Relaxed structures: CaTe

In CaTe, a fraction x of the Ca atoms was replaced by Pb. Every composition used one cell of 8 atoms with 4 of these sites, and the atoms and the lattice relaxed.

CaTe (Fm-3m), relaxed in LAK (VASP):
{"group": "Fm-3m", "cell": {"a": 6.45}, "sites": [["Ca", "4a", 0, 0, 0], ["Te", "4b", 0, 0, 0.5]]}

CaPbTe2 (P4/mmm), relaxed in LAK (VASP):
{"group": "P4/mmm", "cell": {"a": 4.652, "c": 6.599}, "sites": [["Ca", "1d", 0.5, 0.5, 0.5], ["Pb", "1a", 0, 0, 0], ["Te", "1b", 0, 0, 0.5], ["Te", "1c", 0.5, 0.5, 0]]}

PbTe (Fm-3m), relaxed in LAK (VASP):
{"group": "Fm-3m", "cell": {"a": 6.695}, "sites": [["Pb", "4a", 0, 0, 0], ["Te", "4b", 0, 0, 0.5]]}
